Relaxed structures: HfZr3Se8

One point defect at a time was put into HfZr3Se8: Hf-on-Zr antisite; Zr interstitial; Li interstitial. The perfect cell has 24 atoms. Its lattice was held, and the atoms relaxed.

A neutral Hf-on-Zr antisite in HfZr3Se8 (R-3m), 24-atom cell, relaxed in r2SCAN+D3(BJ):
{"group": "C2/m", "cell": {"a": 13.094, "b": 7.56, "c": 13.401, "beta": 109.01}, "sites": [["Hf", "2a", 0, 0, 0], ["Hf", "2b", 0, 0.5, 0], ["Hf", "2d", 0, 0.5, 0.5], ["Se", "4i", 0.1243, 0.5, 0.3768], ["Se", "4i", 0.1243, 0, 0.8769], ["Se", "4i", 0.1244, 0.5, 0.877], ["Se", "4i", 0.1254, 0, 0.3763], ["Se", "8j", 0.1229, 0.25, 0.1226], ["Se", "8j", 0.1238, 0.2519, 0.6232], ["Zr", "2c", 0, 0, 0.5], ["Zr", "4e", 0.25, 0.25, 0], ["Zr", "4f", 0.25, 0.25, 0.5]]}

A neutral Hf-on-Zr antisite in HfZr3Se8 (R-3m), 24-atom cell, relaxed in rVV10:
{"group": "C2/m", "cell": {"a": 13.226, "b": 7.636, "c": 13.422, "beta": 109.18}, "sites": [["Hf", "2a", 0, 0, 0], ["Hf", "2b", 0, 0.5, 0], ["Hf", "2d", 0, 0.5, 0.5], ["Se", "4i", 0.1237, 0.5, 0.3745], ["Se", "4i", 0.1237, 0, 0.8746], ["Se", "4i", 0.1238, 0.5, 0.8746], ["Se", "4i", 0.1247, 0, 0.3741], ["Se", "8j", 0.1239, 0.25, 0.125], ["Se", "8j", 0.1246, 0.2517, 0.6256], ["Zr", "2c", 0, 0, 0.5], ["Zr", "4e", 0.25, 0.25, 0], ["Zr", "4f", 0.25, 0.25, 0.5]]}

A neutral Zr interstitial in HfZr3Se8 (R-3m), 24-atom cell, relaxed in r2SCAN+D3(BJ):
{"group": "R-3m", "cell": {"a": 7.56, "c": 38.012}, "sites": [["Hf", "6c", 0, 0, 0.2498], ["Se", "6c", 0, 0, 0.1229], ["Se", "6c", 0, 0, 0.3738], ["Se", "18h", 0.0032, 0.5016, 0.8763], ["Se", "18h", 0.0092, 0.5046, 0.373], ["Zr", "3a", 0, 0, 0], ["Zr", "18h", 0.0018, 0.5009, 0.251]]}

A neutral Zr interstitial in HfZr3Se8 (R-3m), 24-atom cell, relaxed in rVV10:
{"group": "R-3m", "cell": {"a": 7.636, "c": 38.031}, "sites": [["Hf", "6c", 0, 0, 0.2517], ["Se", "6c", 0, 0, 0.1261], ["Se", "6c", 0, 0, 0.3755], ["Se", "18h", 0.0019, 0.501, 0.3745], ["Se", "18h", 0.0105, 0.5052, 0.8732], ["Zr", "3b", 0, 0, 0.5], ["Zr", "18h", 0.0018, 0.5009, 0.7501]]}

A neutral Li interstitial in HfZr3Se8 (R-3m), 24-atom cell, relaxed in r2SCAN+D3(BJ):
{"group": "R-3m", "cell": {"a": 7.56, "c": 38.012}, "sites": [["Hf", "6c", 0, 0, 0.2495], ["Li", "3a", 0, 0, 0], ["Se", "6c", 0, 0, 0.1254], ["Se", "6c", 0, 0, 0.3761], ["Se", "18h", 0.0028, 0.5014, 0.3757], ["Se", "18h", 0.0053, 0.5026, 0.8749], ["Zr", "18h", 0.0017, 0.5009, 0.2488]]}

A neutral Li interstitial in HfZr3Se8 (R-3m), 24-atom cell, relaxed in rVV10:
{"group": "R-3m", "cell": {"a": 7.636, "c": 38.031}, "sites": [["Hf", "6c", 0, 0, 0.2491], ["Li", "3a", 0, 0, 0], ["Se", "6c", 0, 0, 0.1262], ["Se", "6c", 0, 0, 0.3755], ["Se", "18h", 0.0033, 0.5017, 0.3752], ["Se", "18h", 0.0045, 0.5022, 0.8739], ["Zr", "18h", 0.0019, 0.501, 0.2486]]}
